Relaxed structures: Mn2Fe2PdNi3

A uniaxial stress strained Mn2Fe2PdNi3 along [010]. Positive strain is tensile. Indices refer to the conventional cell of the ordered crystal (Pmmm). On the tetragonal axes of the simpler crystal in which Mn and Ni aren't told apart, [010] is of the type <100>. The atoms and the rest of the lattice relaxed, so that the only stress is the imposed one.

Mn2Fe2PdNi3 (Pmmm), -1.5% uniaxial strain along [010], spin-polarized, relaxed in PBE (VASP):
{"group": "Pmmm", "cell": {"a": 3.565, "b": 3.719, "c": 7.501}, "sites": [["Fe", "1e", 0, 0.5, 0], ["Fe", "1g", 0, 0.5, 0.5], ["Mn", "2q", 0, 0, 0.2387], ["Ni", "1b", 0.5, 0, 0], ["Ni", "2t", 0.5, 0.5, 0.2421], ["Pd", "1d", 0.5, 0, 0.5]]}

Mn2Fe2PdNi3 (Pmmm), -0.75% uniaxial strain along [010], spin-polarized, relaxed in PBE (VASP):
{"group": "Pmmm", "cell": {"a": 3.553, "b": 3.747, "c": 7.481}, "sites": [["Fe", "1e", 0, 0.5, 0], ["Fe", "1g", 0, 0.5, 0.5], ["Mn", "2q", 0, 0, 0.2383], ["Ni", "1b", 0.5, 0, 0], ["Ni", "2t", 0.5, 0.5, 0.2424], ["Pd", "1d", 0.5, 0, 0.5]]}

Mn2Fe2PdNi3 (Pmmm), +0.75% uniaxial strain along [010], spin-polarized, relaxed in PBE (VASP):
{"group": "Pmmm", "cell": {"a": 3.534, "b": 3.804, "c": 7.441}, "sites": [["Fe", "1e", 0, 0.5, 0], ["Fe", "1g", 0, 0.5, 0.5], ["Mn", "2q", 0, 0, 0.2377], ["Ni", "1b", 0.5, 0, 0], ["Ni", "2t", 0.5, 0.5, 0.2429], ["Pd", "1d", 0.5, 0, 0.5]]}

Mn2Fe2PdNi3 (Pmmm), +1.5% uniaxial strain along [010], spin-polarized, relaxed in PBE (VASP):
{"group": "Pmmm", "cell": {"a": 3.527, "b": 3.832, "c": 7.416}, "sites": [["Fe", "1e", 0, 0.5, 0], ["Fe", "1g", 0, 0.5, 0.5], ["Mn", "2q", 0, 0, 0.2375], ["Ni", "1b", 0.5, 0, 0], ["Ni", "2t", 0.5, 0.5, 0.2431], ["Pd", "1d", 0.5, 0, 0.5]]}

Mn2Fe2PdNi3 (Pmmm), +1.5% uniaxial strain along [010], other dimensions held, spin-polarized, relaxed in PBE (VASP):
{"group": "Pmmm", "cell": {"a": 3.543, "b": 3.832, "c": 7.461}, "sites": [["Fe", "1e", 0, 0.5, 0], ["Fe", "1g", 0, 0.5, 0.5], ["Mn", "2q", 0, 0, 0.2377], ["Ni", "1b", 0.5, 0, 0], ["Ni", "2t", 0.5, 0.5, 0.243], ["Pd", "1d", 0.5, 0, 0.5]]}
